Relaxed structures: RuRh

Biaxial strain was applied to RuRh in the (100) plane. Positive strain is tensile. Indices refer to the conventional cell of the ordered crystal (C2/m). On the cubic axes of the simpler crystal in which Ru and Rh aren't told apart, (100) is of the type {111}. The atoms and the rest of the lattice relaxed, so that the only stress is the imposed one.

RuRh (C2/m), -1.6% biaxial strain in the (100) plane, relaxed in PBE (VASP):
{"group": "C2/m", "cell": {"a": 9.018, "b": 2.649, "c": 4.608, "beta": 99.62}, "sites": [["Rh", "4i", 0.1229, 0.5, 0.8724], ["Ru", "4i", 0.1265, 0, 0.3784]]}

RuRh (C2/m), -0.8% biaxial strain in the (100) plane, relaxed in PBE (VASP):
{"group": "C2/m", "cell": {"a": 8.987, "b": 2.67, "c": 4.645, "beta": 99.73}, "sites": [["Rh", "4i", 0.123, 0.5, 0.8723], ["Ru", "4i", 0.1263, 0, 0.3787]]}

RuRh (C2/m), +0.8% biaxial strain in the (100) plane, relaxed in PBE (VASP):
{"group": "C2/m", "cell": {"a": 8.927, "b": 2.713, "c": 4.72, "beta": 99.96}, "sites": [["Rh", "4i", 0.1232, 0.5, 0.872], ["Ru", "4i", 0.1261, 0, 0.3796]]}

RuRh (C2/m), +1.6% biaxial strain in the (100) plane, relaxed in PBE (VASP):
{"group": "C2/m", "cell": {"a": 8.898, "b": 2.735, "c": 4.758, "beta": 100.08}, "sites": [["Rh", "4i", 0.1233, 0.5, 0.8718], ["Ru", "4i", 0.126, 0, 0.3802]]}

RuRh (C2/m), +1.6% biaxial strain in the (100) plane, other dimensions held, relaxed in PBE (VASP):
{"group": "C2/m", "cell": {"a": 8.961, "b": 2.735, "c": 4.758, "beta": 100.0}, "sites": [["Rh", "4i", 0.1231, 0.5, 0.8716], ["Ru", "4i", 0.1261, 0, 0.3804]]}
